Relaxed structures: InGaO3

Shear strain was applied to InGaO3 between [010] and [100]. The strain is the decrease of the right angle between them, in hundredths of a radian. Indices refer to the conventional cell of the ordered crystal (Cm). Only the atoms relaxed in the strained cells.

InGaO3 (Cm), +0.75% shear strain between [010] and [100], relaxed in PBE (VASP):
10
Lattice="3.2258 0.0121 0 0.0066 1.7571 6.2016 -1.6364 -6.2712 -0.0001" pbc="T T T"
O -0.004 -1.791 0.914
Ga 1.583 -4.677 1.208
O -0.027 -5.648 1.486
Ga 1.606 -1.341 1.952
O 1.6 -3.36 2.611
O -0.01 -1.176 3.311
In -0.017 -3.184 4.147
O 1.633 1.129 4.723
In 0.028 -0.107 5.086
O 1.587 -2.354 5.569

InGaO3 (Cm), +1.5% shear strain between [010] and [100], relaxed in PBE (VASP):
10
Lattice="3.2258 0.0242 0 0.0132 1.7571 6.2016 -1.6599 -6.2773 -0.0001" pbc="T T T"
O -0.008 -1.79 0.914
Ga 1.554 -4.67 1.208
O -0.054 -5.648 1.485
Ga 1.6 -1.335 1.952
O 1.586 -3.354 2.612
O -0.02 -1.176 3.311
In -0.034 -3.185 4.147
O 1.653 1.135 4.723
In 0.056 -0.108 5.086
O 1.562 -2.347 5.569

InGaO3 (Cm), +2.25% shear strain between [010] and [100], relaxed in PBE (VASP):
10
Lattice="3.2258 0.0363 0 0.0198 1.7571 6.2016 -1.6834 -6.2833 -0.0001" pbc="T T T"
O -0.013 -1.79 0.913
Ga 1.523 -4.664 1.209
O -0.082 -5.648 1.485
Ga 1.592 -1.329 1.951
O 1.572 -3.349 2.612
O -0.03 -1.176 3.311
In -0.053 -3.185 4.147
O 1.678 1.141 4.724
In 0.089 -0.109 5.086
O 1.535 -2.341 5.569
